Relaxed structures: GaAl3P3As

One point defect at a time was put into GaAl3P3As: As-on-Al antisite (next to 4 P); Ga-on-As antisite. The perfect cell has 32 atoms. Its lattice was held, and the atoms relaxed.

A neutral As-on-Al antisite (next to 4 P) in GaAl3P3As (Amm2), 32-atom cell, relaxed in r2SCAN (VASP):
{"group": "Cmm2", "cell": {"a": 7.809, "b": 15.608, "c": 11.032}, "sites": [["Al", "2a", 0, 0, 0.0012], ["Al", "4e", 0, 0.2514, 0.5], ["Al", "8f", 0.2479, 0.1287, 0.2497], ["Al", "8f", 0.2483, 0.1232, 0.7458], ["As", "2b", 0, 0.5, 0.9996], ["As", "4c", 0.25, 0.25, 0.8738], ["As", "4d", 0.2496, 0.5, 0.3738], ["Ga", "2a", 0, 0, 0.5039], ["Ga", "2b", 0, 0.5, 0.5044], ["Ga", "4e", 0, 0.248, 0.0038], ["P", "4c", 0.25, 0.25, 0.3776], ["P", "4d", 0.2365, 0, 0.8684], ["P", "4e", 0, 0.1239, 0.1258], ["P", "4e", 0, 0.1263, 0.6228], ["P", "4e", 0, 0.3675, 0.1324], ["P", "4e", 0, 0.3753, 0.6259]]}

A neutral As-on-Al antisite (next to 4 P) in GaAl3P3As (Amm2), 32-atom cell, relaxed in PBEsol (VASP):
{"group": "Cmm2", "cell": {"a": 7.807, "b": 15.606, "c": 11.021}, "sites": [["Al", "2a", 0, 0, 0.0019], ["Al", "4e", 0, 0.2514, 0.5003], ["Al", "8f", 0.248, 0.1289, 0.2495], ["Al", "8f", 0.2483, 0.1229, 0.7458], ["As", "2b", 0, 0.5, 0.9999], ["As", "4c", 0.25, 0.25, 0.8738], ["As", "4d", 0.2496, 0.5, 0.3739], ["Ga", "2a", 0, 0, 0.5038], ["Ga", "2b", 0, 0.5, 0.5043], ["Ga", "4e", 0, 0.2481, 0.0035], ["P", "4c", 0.25, 0.25, 0.3779], ["P", "4d", 0.2373, 0, 0.8695], ["P", "4e", 0, 0.1244, 0.1256], ["P", "4e", 0, 0.1259, 0.6227], ["P", "4e", 0, 0.3679, 0.1315], ["P", "4e", 0, 0.3756, 0.6257]]}

A neutral Ga-on-As antisite in GaAl3P3As (Amm2), 32-atom cell, spin-polarized, relaxed in r2SCAN (VASP):
{"group": "Cmm2", "cell": {"a": 7.809, "b": 15.608, "c": 11.032}, "sites": [["Al", "4c", 0.25, 0.25, 0.4995], ["Al", "4d", 0.2494, 0.5, 0.9986], ["Al", "4e", 0, 0.1224, 0.7477], ["Al", "4e", 0, 0.1289, 0.2395], ["Al", "4e", 0, 0.3722, 0.2494], ["Al", "4e", 0, 0.3767, 0.7498], ["As", "2b", 0, 0.5, 0.3769], ["As", "4e", 0, 0.2491, 0.875], ["Ga", "2a", 0, 0, 0.3744], ["Ga", "4c", 0.25, 0.25, 0.0037], ["Ga", "4d", 0.2473, 0, 0.5097], ["P", "2a", 0, 0, 0.875], ["P", "2b", 0, 0.5, 0.8748], ["P", "4e", 0, 0.2484, 0.3747], ["P", "8f", 0.2467, 0.3752, 0.1235], ["P", "8f", 0.2482, 0.3735, 0.6273]]}

A neutral Ga-on-As antisite in GaAl3P3As (Amm2), 32-atom cell, spin-polarized, relaxed in PBEsol (VASP):
{"group": "Cmm2", "cell": {"a": 7.807, "b": 15.606, "c": 11.021}, "sites": [["Al", "4c", 0.25, 0.25, 0.4995], ["Al", "4d", 0.2495, 0.5, 0.999], ["Al", "4e", 0, 0.1221, 0.7473], ["Al", "4e", 0, 0.1286, 0.24], ["Al", "4e", 0, 0.3722, 0.2495], ["Al", "4e", 0, 0.377, 0.7498], ["As", "2b", 0, 0.5, 0.3778], ["As", "4e", 0, 0.249, 0.8751], ["Ga", "2a", 0, 0, 0.3738], ["Ga", "4c", 0.25, 0.25, 0.0036], ["Ga", "4d", 0.2457, 0, 0.5094], ["P", "2a", 0, 0, 0.8754], ["P", "2b", 0, 0.5, 0.8752], ["P", "4e", 0, 0.2483, 0.375], ["P", "8f", 0.2467, 0.3748, 0.1234], ["P", "8f", 0.2482, 0.3737, 0.627]]}
